Relaxed structures from a DFT study of interstitial C in HfO2 (P42/nmc)

They can include metastable forms and reference structures, such as a clean host or a free molecule. Learned potentials proposed many of the starting structures, and made any amorphous part.

A periodic cell (1 C, 48 Hf and 96 O atoms, charge +2), relaxed in r2SCAN:
145
Lattice="0 -7.1528 10.4038 7.1528 -10.7293 0 7.1528 10.7293 0" pbc="T T T"
O 8.17 -6.27 0.25
O 8.241 -2.677 0.306
O 11.793 -2.688 0.342
O 1.111 0.912 0.312
O 4.727 0.935 0.276
O 8.304 0.938 0.294
O 11.684 0.881 0.277
O 4.675 4.465 0.281
O 8.089 8.109 0.253
O 4.575 -6.171 0.391
O 4.905 -2.574 0.384
O 8.425 4.583 0.449
Hf 8.083 -8.04 1.291
Hf 8.049 -4.441 1.301
Hf 8.069 -0.873 1.282
Hf 0.921 -0.845 1.311
Hf 4.495 -0.819 1.293
Hf 4.494 2.683 1.314
Hf 8.09 2.745 1.293
Hf 11.586 2.684 1.313
Hf 11.622 -4.484 1.351
Hf 4.498 -4.298 1.374
Hf 11.599 -0.884 1.362
Hf 8.066 6.34 1.366
O 6.283 -8.06 2.292
O 9.866 -8.042 2.338
O 6.285 -4.493 2.301
O 2.723 -0.868 2.313
O 6.29 -0.901 2.316
O 9.834 -0.919 2.331
O 13.439 -0.905 2.328
O 9.848 2.64 2.345
O 6.297 2.728 2.285
O 6.277 6.29 2.332
O 9.852 -4.495 2.367
O 2.712 -4.419 2.4
O 8.052 -6.296 2.816
O 8.035 0.889 2.846
O 8.056 -9.837 2.875
O 4.422 -6.311 2.887
O 0.904 -2.655 2.88
O 4.468 -2.683 2.907
O 8.043 -2.737 2.877
O 11.595 -2.688 2.943
O 4.481 0.916 2.86
O 11.607 0.851 2.886
O 4.47 4.474 2.851
O 8.045 4.504 2.941
Hf 6.228 -6.438 3.78
Hf 9.847 -6.332 3.838
Hf 6.27 -9.873 3.861
Hf 2.69 -6.238 3.925
Hf 2.691 -2.694 3.916
Hf 6.285 -2.671 3.881
Hf 9.813 -2.725 3.949
Hf 13.422 -2.631 3.889
Hf 2.701 0.857 3.893
Hf 6.293 0.874 3.85
Hf 9.814 0.918 3.917
Hf 6.265 4.479 3.9
O 5.799 -8.158 4.806
O 6.096 -4.571 4.804
O 6.036 -11.593 4.917
O 13.2 -4.42 4.892
O 2.541 -0.904 4.9
O 6.195 -0.89 4.902
O 9.552 -0.93 4.852
O 6.171 2.658 4.875
O 9.569 2.731 4.896
O 9.86 -8.081 4.95
O 9.649 -4.607 5.01
O 2.54 -4.444 4.981
O 7.796 -6.592 5.305
O 11.584 -6.289 5.433
O 7.871 -13.376 5.485
O 7.948 -9.785 5.46
O 4.248 -6.257 5.53
O 4.387 -2.699 5.495
O 7.85 -2.747 5.47
O 4.403 0.813 5.475
O 7.904 0.931 5.452
O 7.802 4.547 5.537
O 4.063 -9.858 5.603
O 11.391 -2.65 5.589
Hf 7.695 -4.752 6.09
Hf 11.637 -8.115 6.377
Hf 11.68 -4.519 6.389
Hf 8.052 -0.842 6.368
Hf 8.098 -11.588 6.489
Hf 4.461 -8.058 6.519
Hf 4.364 -4.492 6.507
Hf 0.867 -4.426 6.53
Hf 7.967 2.727 6.469
Hf 8.191 -8.126 6.636
Hf 4.554 -0.945 6.55
Hf 11.652 -0.859 6.603
O 6.341 -11.296 7.447
O 6.303 -7.988 7.443
O 9.864 -11.569 7.516
O 2.582 -7.985 7.52
O 6.196 -4.489 7.459
O 13.362 -4.299 7.51
O 6.369 -1.219 7.479
O 6.141 2.896 7.506
O 10.006 -8.07 7.597
O 2.631 -4.459 7.569
C 8.764 -3.674 7.578
O 10.041 -3.744 7.647
O 9.729 -0.831 7.579
O 8.207 -6.198 7.954
O 7.917 0.984 8.004
O 8.076 -13.317 8.051
O 8.17 -9.714 8.116
O 4.467 -6.27 8.107
O 0.839 -6.141 8.127
O 11.495 -5.912 8.058
O 4.426 -2.689 8.093
O 4.629 0.748 8.097
O 4.456 -9.716 8.155
O 11.813 -2.193 8.28
O 8.246 -2.826 8.416
Hf 2.578 -9.731 8.971
Hf 6.296 -6.21 9.029
Hf 13.295 -6.206 9.036
Hf 9.937 -9.873 9.113
Hf 6.302 -9.798 9.103
Hf 2.635 -6.244 9.092
Hf 2.664 -2.681 9.12
Hf 6.163 -2.655 9.101
Hf 6.379 -13.393 9.174
Hf 9.866 -6.309 9.24
Hf 6.293 0.95 9.247
Hf 10.148 -2.446 9.419
O 6.579 -7.953 10.022
O 6.345 -15.194 10.131
O 6.498 -11.592 10.093
O 10.011 -11.648 10.145
O 2.862 -8.046 10.114
O 13.522 -7.948 10.114
O 2.845 -4.456 10.134
O 6.551 -4.426 10.051
O 10.054 -4.414 10.118
O 6.454 -0.912 10.107
O 2.931 -11.327 10.229
O 10.009 -8.091 10.153

A periodic cell (48 Hf and 96 O atoms), relaxed in r2SCAN:
144
Lattice="0 -7.1528 10.4038 7.1528 -10.7293 0 7.1528 10.7293 0" pbc="T T T"
O 8.166 -6.258 0.304
O 4.58 -6.248 0.301
O 4.6 -2.675 0.303
O 8.148 -2.67 0.299
O 11.698 -2.66 0.295
O 1.003 0.894 0.303
O 4.584 0.899 0.3
O 8.144 0.921 0.303
O 11.695 0.913 0.295
O 4.561 4.482 0.298
O 8.13 4.499 0.297
O 8.134 8.055 0.296
Hf 8.044 -8.04 1.304
Hf 4.47 -4.458 1.305
Hf 8.046 -4.457 1.295
Hf 11.621 -4.452 1.297
Hf 0.886 -0.888 1.313
Hf 4.474 -0.883 1.304
Hf 8.048 -0.87 1.292
Hf 11.613 -0.875 1.309
Hf 4.473 2.694 1.296
Hf 8.04 2.711 1.306
Hf 11.609 2.699 1.309
Hf 8.037 6.277 1.316
O 6.259 -8.059 2.309
O 9.846 -8.063 2.31
O 2.687 -4.464 2.305
O 6.269 -4.489 2.312
O 9.843 -4.483 2.31
O 2.69 -0.905 2.308
O 6.272 -0.906 2.312
O 9.834 -0.897 2.311
O 13.41 -0.88 2.311
O 6.263 2.676 2.313
O 9.835 2.697 2.313
O 6.259 6.272 2.312
O 8.04 -9.842 2.896
O 4.457 -6.262 2.894
O 8.039 -6.288 2.898
O 0.879 -2.675 2.897
O 4.467 -2.697 2.893
O 8.04 -2.711 2.89
O 11.61 -2.682 2.892
O 4.467 0.868 2.894
O 8.038 0.884 2.893
O 11.601 0.893 2.895
O 4.465 4.455 2.891
O 8.029 4.474 2.894
Hf 6.253 -9.835 3.894
Hf 2.677 -6.265 3.904
Hf 6.256 -6.268 3.893
Hf 9.841 -6.275 3.892
Hf 2.683 -2.684 3.896
Hf 6.266 -2.703 3.897
Hf 9.834 -2.706 3.901
Hf 13.403 -2.682 3.909
Hf 2.687 0.886 3.894
Hf 6.262 0.871 3.902
Hf 9.826 0.878 3.915
Hf 6.256 4.456 3.912
O 6.126 -11.615 4.903
O 9.753 -8.059 4.911
O 6.118 -8.049 4.902
O 2.538 -4.467 4.897
O 6.139 -4.487 4.907
O 9.753 -4.496 4.911
O 13.306 -4.474 4.904
O 2.567 -0.896 4.903
O 6.178 -0.92 4.911
O 9.724 -0.917 4.901
O 6.174 2.661 4.909
O 9.704 2.678 4.901
O 4.336 -9.833 5.508
O 7.927 -9.826 5.501
O 4.323 -6.256 5.505
O 7.939 -6.272 5.496
O 11.549 -6.274 5.494
O 0.762 -2.672 5.506
O 4.356 -2.691 5.496
O 7.951 -2.71 5.497
O 11.521 -2.687 5.501
O 4.384 0.876 5.497
O 7.95 0.876 5.502
O 7.927 4.467 5.507
Hf 8.044 -11.62 6.508
Hf 8.05 -8.054 6.515
Hf 11.619 -8.068 6.5
Hf 4.466 -8.048 6.506
Hf 0.89 -4.47 6.501
Hf 4.471 -4.479 6.513
Hf 8.054 -4.493 6.511
Hf 11.624 -4.486 6.497
Hf 4.467 -0.914 6.51
Hf 8.043 -0.92 6.496
Hf 11.623 -0.901 6.505
Hf 8.04 2.667 6.497
O 6.247 -11.582 7.51
O 9.826 -11.604 7.511
O 2.665 -8.016 7.513
O 6.25 -8.015 7.508
O 9.831 -8.025 7.514
O 6.254 -4.462 7.513
O 2.669 -4.437 7.507
O 9.83 -4.437 7.516
O 13.396 -4.428 7.515
O 6.248 -0.882 7.514
O 9.819 -0.858 7.51
O 6.244 2.711 7.513
O 8.048 -13.375 8.103
O 4.475 -9.791 8.101
O 8.055 -9.803 8.097
O 0.894 -6.218 8.1
O 4.472 -6.228 8.099
O 8.062 -6.23 8.1
O 11.627 -6.214 8.097
O 4.476 -2.666 8.094
O 8.049 -2.652 8.094
O 11.623 -2.63 8.099
O 4.476 0.919 8.095
O 8.045 0.929 8.098
Hf 6.25 -13.404 9.102
Hf 2.674 -9.825 9.093
Hf 6.255 -9.827 9.108
Hf 9.833 -9.817 9.109
Hf 2.674 -6.258 9.103
Hf 6.255 -6.242 9.103
Hf 9.838 -6.234 9.116
Hf 13.408 -6.244 9.1
Hf 2.674 -2.678 9.107
Hf 6.252 -2.661 9.107
Hf 9.826 -2.661 9.1
Hf 6.255 0.915 9.104
O 6.363 -15.19 10.111
O 6.379 -11.617 10.104
O 9.929 -11.609 10.106
O 2.794 -8.044 10.108
O 6.369 -8.033 10.104
O 9.916 -8.025 10.111
O 13.497 -8.028 10.112
O 2.789 -4.469 10.105
O 6.352 -4.451 10.111
O 9.928 -4.441 10.113
O 6.332 -0.874 10.116
O 9.947 -0.874 10.108

A periodic cell (1 C, 20 Hf and 40 O atoms, charge +2), relaxed in r2SCAN:
61
Lattice="3.5764 7.1528 -5.2019 3.5764 7.1528 5.2019 7.1528 -3.5764 -5.2019" pbc="T T T"
O 9.864 2.819 -8.229
O 7.977 4.438 -7.583
O 8.143 1.323 -6.817
Hf 9.814 4.475 -6.624
Hf 6.244 4.344 -6.504
O 9.831 2.491 -5.751
C 8.499 1.95 -5.609
O 13.373 9.815 -5.582
O 6.273 6.157 -5.493
O 9.954 6.22 -5.534
O 6.056 2.618 -5.434
O 4.358 4.413 -4.984
O 8.122 4.45 -4.961
O 8.181 7.967 -4.958
O 8.607 0.901 -4.619
O 11.708 8.006 -4.621
Hf 11.581 6.07 -4.055
Hf 4.444 2.615 -3.973
Hf 4.462 6.182 -3.966
Hf 11.644 9.903 -3.961
Hf 8.032 -1.03 -3.903
Hf 8.061 6.204 -3.936
Hf 8.02 9.737 -3.879
Hf 7.986 2.733 -3.697
O 6.23 -0.951 -2.9
O 9.878 2.714 -2.929
O 2.615 2.774 -2.899
O 6.255 6.24 -2.907
O 9.887 6.403 -2.885
O 9.835 9.705 -2.866
O 6.246 9.867 -2.879
O 6.169 2.641 -2.826
O 4.419 0.866 -2.388
O 4.564 4.458 -2.436
O 8.087 4.501 -2.363
O 7.924 8.035 -2.412
O 4.475 8.093 -2.437
O 8.065 11.568 -2.376
O 8.008 0.932 -2.16
Hf 2.637 0.726 -1.355
Hf 9.607 8.022 -1.356
Hf 6.186 0.904 -1.282
Hf 2.962 4.114 -1.348
Hf 6.317 4.452 -1.324
Hf 9.91 4.463 -1.306
Hf 6.172 7.943 -1.348
Hf 6.264 11.543 -1.301
O 2.794 2.451 -0.268
O 6.384 2.691 -0.275
O 6.225 6.188 -0.27
O 10.096 6.343 -0.297
O 6.179 9.706 -0.287
O 4.354 7.851 0.133
O 0.897 0.812 0.177
O 4.468 4.354 0.196
O 8.154 4.545 0.199
O 8.032 7.939 0.182
Hf 4.481 6.129 1.282
Hf 8.004 6.235 1.319
O 6.226 6.235 2.313
O 4.491 8.061 2.76

A periodic cell (1 C, 20 Hf and 40 O atoms, charge +2), relaxed in r2SCAN:
61
Lattice="3.5764 7.1528 -5.2019 3.5764 7.1528 5.2019 7.1528 -3.5764 -5.2019" pbc="T T T"
O 9.94 2.429 -8.317
O 8.114 4.319 -7.584
O 8.187 0.585 -7.018
Hf 6.374 4.443 -6.533
Hf 9.805 4.652 -6.421
C 8.845 0.202 -5.738
O 9.811 2.771 -5.578
O 6.382 2.672 -5.465
O 6.222 6.286 -5.527
O 9.657 6.378 -5.435
O 4.5 4.422 -5.094
O 8.036 4.561 -4.971
O 7.872 8.235 -5.032
O 8.051 0.739 -4.705
O 4.02 7.83 -4.739
O 11.442 8.006 -4.614
Hf 8.144 2.787 -3.979
Hf 4.686 6.135 -4.005
Hf 11.727 9.914 -4.026
Hf 4.635 2.671 -3.915
Hf 8.153 6.403 -3.93
Hf 8.246 9.884 -3.862
Hf 11.754 6.248 -3.781
Hf 7.991 -1.134 -3.676
O 9.882 2.39 -3.04
O 6.363 9.767 -2.971
O 6.452 2.458 -2.91
O 6.372 6.353 -2.893
O 9.99 9.662 -2.852
O 6.178 -0.993 -2.793
O 2.861 2.703 -2.803
O 9.884 6.288 -2.819
O 4.854 4.399 -2.563
O 8.22 11.544 -2.454
O 4.567 0.895 -2.43
O 8.158 4.408 -2.429
O 8.094 8.07 -2.408
O 4.472 8.049 -2.217
O 8.085 0.497 -2.1
Hf 3.14 4.796 -1.54
Hf 2.803 0.85 -1.445
Hf 6.378 11.57 -1.431
Hf 6.349 0.961 -1.286
Hf 6.475 4.531 -1.3
Hf 9.764 8.032 -1.296
Hf 6.309 8.109 -1.324
Hf 9.906 4.51 -1.232
O 9.507 2.588 -0.528
O 1.806 2.429 -0.365
O 6.345 2.746 -0.269
O 6.206 6.313 -0.305
O 9.773 6.286 -0.221
O 6.23 9.842 -0.249
O 4.478 4.445 0.116
O 8.038 4.565 0.206
O 8.072 8.089 0.169
O 4.369 8.109 0.345
Hf 4.523 6.276 1.258
Hf 8.117 6.336 1.257
O 6.339 6.297 2.301
O 4.486 7.923 2.887

A periodic cell (1 C, 20 Hf and 40 O atoms), relaxed in r2SCAN:
61
Lattice="3.5764 7.1528 -5.2019 3.5764 7.1528 5.2019 7.1528 -3.5764 -5.2019" pbc="T T T"
O 9.878 2.581 -8.092
O 8.037 4.286 -7.445
Hf 6.255 4.457 -6.455
Hf 9.851 4.527 -6.48
O 9.881 2.728 -5.504
O 6.188 6.277 -5.51
O 13.484 9.924 -5.507
O 6.193 2.657 -5.425
O 9.891 6.279 -5.421
O 8.05 0.972 -4.926
O 4.438 4.456 -4.9
O 8.041 4.507 -4.889
O 11.604 8.161 -4.923
O 8.18 8.021 -4.844
Hf 11.669 6.363 -4.002
Hf 4.49 2.692 -3.856
Hf 8.041 2.719 -3.895
Hf 4.521 6.206 -3.866
Hf 8.145 6.28 -3.821
Hf 8.06 9.8 -3.823
Hf 11.651 9.903 -3.849
Hf 7.955 -0.767 -3.725
O 9.768 2.297 -3.01
O 2.649 2.533 -2.942
O 6.32 6.12 -2.914
O 6.242 9.748 -2.889
O 6.159 -1.044 -2.81
O 6.288 2.73 -2.833
O 9.951 6.237 -2.802
O 9.854 9.715 -2.847
O 7.946 0.809 -2.256
O 4.533 0.876 -2.348
O 4.488 4.423 -2.306
O 8.207 4.425 -2.285
O 4.469 7.951 -2.251
O 11.7 8.028 -2.335
O 8.086 11.504 -2.287
O 8.063 7.96 -2.245
Hf 2.604 0.733 -1.591
Hf 2.739 4.542 -1.278
Hf 6.377 4.47 -1.339
Hf 9.95 8.074 -1.328
Hf 6.257 11.731 -1.329
Hf 6.21 0.966 -1.179
Hf 9.969 4.654 -1.204
Hf 6.246 8.102 -1.238
C 1.309 2.128 -0.504
O 2.7 2.485 -0.359
O 6.139 6.204 -0.311
O 6.115 9.926 -0.335
O 6.22 2.757 -0.232
O 9.575 6.41 -0.186
O 4.257 4.357 0.299
O 8.024 4.49 0.305
O 4.483 8.068 0.324
O 7.759 8.111 0.35
O 0.925 0.977 0.463
Hf 4.418 6.21 1.234
Hf 8.04 6.316 1.26
O 6.282 6.155 2.286
O 4.325 7.555 2.818

A periodic cell (1 C, 20 Hf and 40 O atoms, charge +1, atomic moments summing to 0.7 μB), relaxed in r2SCAN:
61
Lattice="3.5764 7.1528 -5.2019 3.5764 7.1528 5.2019 7.1528 -3.5764 -5.2019" pbc="T T T"
O 10.038 2.766 -8.022
O 8.2 4.526 -7.663
Hf 6.346 4.49 -6.725
Hf 9.911 4.512 -6.487
O 6.467 2.731 -5.696
O 6.03 6.22 -5.706
O 9.627 2.723 -5.494
O 13.626 9.793 -5.5
O 9.945 6.316 -5.384
C 11.329 8.533 -5.386
O 8.013 4.655 -5.07
O 4.496 4.286 -5.044
O 7.899 7.977 -5.031
O 7.871 0.864 -4.688
O 12.244 7.899 -4.569
Hf 7.939 2.809 -4.105
Hf 4.536 6.118 -4.094
Hf 8.043 9.922 -4.032
Hf 8.018 -0.982 -3.886
Hf 4.353 2.574 -3.877
Hf 11.588 6.012 -3.876
Hf 8.139 6.306 -3.894
Hf 11.77 9.89 -3.731
O 9.861 10.094 -3.17
O 6.22 2.452 -3.016
O 6.279 6.371 -3.022
O 9.674 2.6 -2.863
O 6.222 10.011 -2.859
O 6.25 -0.705 -2.844
O 2.59 2.707 -2.791
O 9.865 6.255 -2.794
O 4.179 0.801 -2.473
O 4.506 4.462 -2.511
O 7.964 4.451 -2.492
O 8.154 8.176 -2.431
O 8.053 11.615 -2.44
O 4.507 8.269 -2.278
O 11.619 8.286 -2.166
O 7.996 1.051 -1.5
Hf 6.35 8.014 -1.469
Hf 5.895 0.895 -1.396
Hf 2.761 4.544 -1.364
Hf 6.224 4.49 -1.369
Hf 9.684 4.33 -1.344
Hf 2.541 0.984 -1.215
Hf 9.882 7.959 -1.174
Hf 6.478 11.457 -1.241
O 5.592 2.762 -0.607
O 6.509 6.284 -0.465
O 9.84 6.092 -0.251
O 2.635 2.784 -0.242
O 6.34 9.622 -0.243
O 8.017 4.323 0.112
O 4.377 4.656 0.139
O 8.263 8.032 0.23
O 1.002 0.885 0.307
O 4.405 7.902 0.254
Hf 8.037 6.203 1.176
Hf 4.325 6.205 1.394
O 6.23 6.021 2.071
O 4.406 7.973 2.831

A periodic cell (1 C, 20 Hf and 40 O atoms, charge +1, atomic moments summing to 0.7 μB), relaxed in r2SCAN:
61
Lattice="3.5764 7.1528 -5.2019 3.5764 7.1528 5.2019 7.1528 -3.5764 -5.2019" pbc="T T T"
O 9.83 2.501 -8.037
O 8.015 4.276 -7.466
O 8.08 0.706 -6.715
Hf 6.198 4.511 -6.608
Hf 9.767 4.402 -6.45
O 6.05 2.863 -5.503
O 6.151 6.228 -5.537
O 10.019 6.218 -5.515
C 8.294 0.401 -5.388
O 9.76 2.595 -5.379
O 13.381 10.019 -5.439
O 4.267 4.533 -4.952
O 8.182 7.883 -5.017
O 8.126 4.519 -4.895
O 11.732 8.094 -4.734
O 7.369 1.058 -4.605
Hf 11.705 6.168 -4.066
Hf 4.481 6.31 -3.952
Hf 8.065 9.747 -4.014
Hf 4.587 2.788 -3.888
Hf 11.648 9.94 -3.903
Hf 8.17 2.846 -3.774
Hf 8.14 6.276 -3.833
Hf 7.927 -0.955 -3.725
O 6.24 9.626 -3.118
O 2.723 2.957 -3.034
O 6.291 6.386 -2.989
O 9.951 6.34 -2.885
O 9.892 9.613 -2.883
O 6.102 -0.954 -2.817
O 6.355 2.707 -2.834
O 9.931 2.721 -2.779
O 4.477 0.936 -2.472
O 4.724 4.547 -2.451
O 4.344 7.986 -2.416
O 8 8.039 -2.428
O 8 11.507 -2.404
O 8.153 4.506 -2.313
O 8.094 0.804 -2.229
Hf 3.031 4.441 -1.379
Hf 6.184 8.043 -1.448
Hf 2.754 0.842 -1.34
Hf 6.229 0.851 -1.328
Hf 10.03 4.605 -1.348
Hf 9.586 8.189 -1.258
Hf 6.393 4.431 -1.239
Hf 6.262 11.736 -1.185
O 3.306 2.582 -0.573
O 6.055 9.826 -0.478
O 6.331 6.305 -0.366
O 6.299 2.626 -0.276
O 9.603 6.278 -0.299
O 0.946 1.008 0.164
O 4.595 4.502 0.199
O 4.462 7.921 0.179
O 7.968 8.19 0.174
O 7.876 4.515 0.344
Hf 8.014 6.395 1.169
Hf 4.491 6.214 1.266
O 6.269 6.206 2.287
O 4.605 8.14 2.758

A periodic cell (1 C, 20 Hf and 40 O atoms, charge +4), relaxed in HSE06:
61
Lattice="3.5764 7.1528 -5.2019 3.5764 7.1528 5.2019 7.1528 -3.5764 -5.2019" pbc="T T T"
O 9.6 2.735 -7.899
O 7.947 4.579 -7.554
Hf 9.78 4.526 -6.464
Hf 6.221 4.351 -6.445
O 6.248 6.342 -5.772
O 6.264 2.632 -5.371
O 9.83 2.712 -5.366
O 9.743 6.404 -5.332
O 13.549 9.926 -5.346
O 8.019 0.895 -4.962
O 8.028 4.477 -4.956
O 11.713 8.119 -5.018
O 4.516 4.467 -4.933
O 5.058 7.896 -4.788
O 7.405 7.903 -4.784
C 6.225 7.168 -4.667
Hf 8.091 -0.858 -3.871
Hf 4.578 2.601 -3.947
Hf 8.055 2.683 -3.93
Hf 11.694 6.343 -3.941
Hf 7.99 9.916 -3.857
Hf 8.322 6.165 -3.763
Hf 11.447 9.789 -3.802
Hf 4.134 6.144 -3.719
O 6.227 6.456 -3.495
O 2.736 2.722 -2.927
O 6.299 -0.913 -2.762
O 9.774 2.736 -2.777
O 6.27 9.723 -2.815
O 6.338 2.725 -2.741
O 9.981 6.206 -2.719
O 9.747 9.828 -2.711
O 8.154 0.817 -2.421
O 4.591 0.978 -2.36
O 11.592 8.021 -2.376
O 8.051 11.666 -2.372
O 4.447 4.623 -2.316
O 7.958 4.652 -2.342
O 4.403 7.902 -2.343
O 8.085 7.851 -2.326
Hf 2.717 1.084 -1.632
Hf 6.402 0.864 -1.425
Hf 9.747 4.416 -1.39
Hf 6.237 8.087 -1.327
Hf 6.165 4.31 -1.152
Hf 2.616 4.541 -1.246
Hf 9.828 7.914 -1.219
Hf 6.339 11.678 -1.229
O 6.204 6.241 -0.55
O 2.678 2.769 -0.301
O 6.342 9.834 -0.246
O 6.011 2.443 -0.107
O 9.996 6.034 -0.128
O 7.876 4.351 0.237
O 8.16 7.955 0.249
O 4.411 8.149 0.221
O 4.514 4.496 0.293
Hf 8.087 6.155 1.304
Hf 4.43 6.357 1.281
O 6.283 6.533 2.076
O 4.43 8.024 2.863

A periodic cell (1 C, 20 Hf and 40 O atoms, charge +3, net moment 1 μB), relaxed in HSE06:
61
Lattice="3.5764 7.1528 -5.2019 3.5764 7.1528 5.2019 7.1528 -3.5764 -5.2019" pbc="T T T"
O 9.534 2.651 -7.836
O 7.926 4.545 -7.612
Hf 6.186 4.351 -6.505
Hf 9.704 4.478 -6.531
O 5.997 6.403 -5.841
O 6.29 2.621 -5.43
O 9.901 6.191 -5.352
O 9.841 2.78 -5.299
O 13.438 9.849 -5.292
O 8.111 7.982 -5.095
O 7.91 4.551 -5.024
O 8.121 0.952 -4.858
O 4.563 4.482 -4.869
O 11.641 8.036 -4.898
C 5.82 7.185 -4.777
O 4.655 7.885 -4.733
Hf 4.583 2.598 -4.004
Hf 8.022 2.801 -3.898
Hf 8.293 6.266 -3.888
Hf 7.97 9.741 -3.94
Hf 11.458 9.822 -3.885
Hf 8.045 -0.789 -3.838
Hf 11.726 6.241 -3.835
Hf 4.071 6.092 -3.632
O 6.178 6.603 -3.608
O 2.827 2.725 -2.876
O 6.284 -0.993 -2.785
O 6.287 2.793 -2.801
O 9.917 6.205 -2.768
O 6.239 9.687 -2.837
O 9.74 9.823 -2.776
O 9.753 2.781 -2.726
O 4.658 0.909 -2.51
O 7.973 4.653 -2.412
O 8.061 7.914 -2.436
O 8.084 0.809 -2.31
O 11.611 7.919 -2.256
O 7.99 11.709 -2.304
O 4.452 4.682 -2.205
O 4.378 7.777 -2.204
Hf 2.872 1.064 -1.593
Hf 6.311 0.806 -1.261
Hf 9.767 4.456 -1.346
Hf 9.796 7.948 -1.305
Hf 6.209 8.097 -1.269
Hf 6.232 4.347 -1.212
Hf 6.267 11.677 -1.206
Hf 2.612 4.536 -1.135
O 6.414 6.223 -0.566
O 6.246 2.595 -0.175
O 2.693 2.678 -0.244
O 9.978 6.169 -0.172
O 6.357 9.878 -0.239
O 8.106 8.001 0.15
O 8.03 4.396 0.193
O 4.511 4.463 0.343
O 4.689 8.05 0.35
Hf 8.066 6.207 1.225
Hf 4.407 6.286 1.374
O 6.29 6.449 2.11
O 4.491 8.11 2.947

A periodic cell (1 C, 20 Hf and 40 O atoms, charge +2), relaxed in HSE06:
61
Lattice="3.5764 7.1528 -5.2019 3.5764 7.1528 5.2019 7.1528 -3.5764 -5.2019" pbc="T T T"
O 9.985 2.807 -7.898
O 8.172 4.498 -7.569
Hf 6.331 4.465 -6.57
Hf 9.904 4.36 -6.375
O 10.007 6.509 -5.751
O 6.656 2.686 -5.695
O 9.754 2.591 -5.401
O 6.244 6.123 -5.298
O 13.331 9.672 -5.288
O 11.04 8.325 -5.129
O 8.061 0.738 -5.007
O 4.528 4.351 -5.049
O 8.299 4.593 -4.91
C 10.817 7.072 -4.927
O 7.997 7.888 -4.903
Hf 8.122 2.655 -4.025
Hf 8.121 9.746 -3.997
Hf 4.32 2.707 -3.853
Hf 4.482 6.107 -3.937
Hf 8.165 -0.964 -3.748
Hf 7.936 6.218 -3.705
Hf 11.796 9.926 -3.7
Hf 11.756 5.921 -3.413
O 6.232 2.547 -3.208
O 6.281 -0.677 -3.037
O 9.891 9.903 -3.019
O 9.847 2.726 -2.76
O 9.809 6.076 -2.787
O 6.161 6.364 -2.692
O 6.411 9.844 -2.694
O 2.785 2.604 -2.509
O 4.362 0.817 -2.445
O 8.171 0.939 -2.414
O 4.452 4.463 -2.427
O 8.123 8.016 -2.36
O 11.716 8.001 -2.445
O 8.101 11.66 -2.36
O 7.88 4.401 -2.332
O 4.508 8.367 -2.083
Hf 6.225 1.123 -1.753
Hf 6.378 11.589 -1.364
Hf 9.911 7.986 -1.288
Hf 2.705 4.348 -1.152
Hf 9.665 4.374 -1.244
Hf 6.154 4.615 -1.206
Hf 6.354 8.149 -1.245
Hf 2.786 0.77 -1.102
O 5.723 2.744 -0.618
O 9.613 6.195 -0.326
O 2.714 2.588 -0.055
O 6.255 6.366 -0.125
O 6.112 9.914 -0.005
O 7.922 4.367 0.242
O 8.089 8.183 0.182
O 4.409 4.536 0.28
O 0.841 0.827 0.466
O 4.284 8 0.469
Hf 8.074 6.304 1.255
Hf 4.512 6.209 1.444
O 6.304 6.197 2.446
O 4.496 7.91 3.142

A periodic cell (1 C, 20 Hf and 40 O atoms, charge +1, net moment 1 μB), relaxed in HSE06:
61
Lattice="3.5764 7.1528 -5.2019 3.5764 7.1528 5.2019 7.1528 -3.5764 -5.2019" pbc="T T T"
O 9.879 2.69 -7.958
O 7.936 4.39 -7.533
Hf 9.745 4.455 -6.568
Hf 6.179 4.564 -6.335
O 6.151 2.633 -5.654
O 9.76 6.214 -5.494
O 9.705 2.85 -5.373
O 6.271 6.385 -5.363
O 13.494 9.698 -5.361
O 8.121 8.134 -5.044
O 8.008 0.947 -4.941
O 7.869 4.511 -4.905
O 11.824 7.869 -4.913
O 4.67 4.481 -4.736
Hf 7.917 -0.857 -3.962
Hf 4.468 2.571 -4.017
Hf 8.118 6.327 -3.953
Hf 8.078 2.723 -3.873
Hf 11.869 9.697 -3.939
Hf 11.683 6.222 -3.798
Hf 4.543 6.264 -3.754
Hf 7.704 9.864 -3.823
O 9.802 10.025 -3.685
O 6.211 2.772 -2.956
O 6.154 -0.931 -2.874
O 9.867 6.441 -2.921
O 2.726 2.797 -2.782
O 6.386 6.321 -2.771
O 9.831 2.635 -2.716
O 6.01 9.763 -2.734
O 4.376 0.853 -2.439
O 7.951 0.876 -2.385
O 8.2 4.525 -2.405
O 8.053 8.222 -2.379
O 11.563 8.261 -2.33
O 4.437 7.927 -2.234
O 8.011 11.35 -2.179
O 4.493 4.676 -2.1
Hf 6.38 4.533 -1.477
Hf 6.136 0.733 -1.429
Hf 2.661 0.938 -1.267
Hf 9.808 7.937 -1.295
Hf 6.145 11.522 -1.315
Hf 9.869 4.336 -1.172
Hf 2.664 4.555 -1.191
Hf 6.246 7.999 -1.248
O 6.935 2.521 -0.586
O 9.996 6.215 -0.328
O 2.555 2.645 -0.184
O 6.455 9.776 -0.235
O 6.196 6.144 -0.148
C 6.018 3.169 0.184
O 8.072 7.864 0.223
O 0.825 0.847 0.345
O 8.27 4.455 0.281
O 4.575 8.079 0.32
O 3.851 4.571 0.566
Hf 7.851 6.123 1.349
Hf 4.401 6.311 1.337
O 6.127 6.175 2.463
O 4.462 8.097 2.897
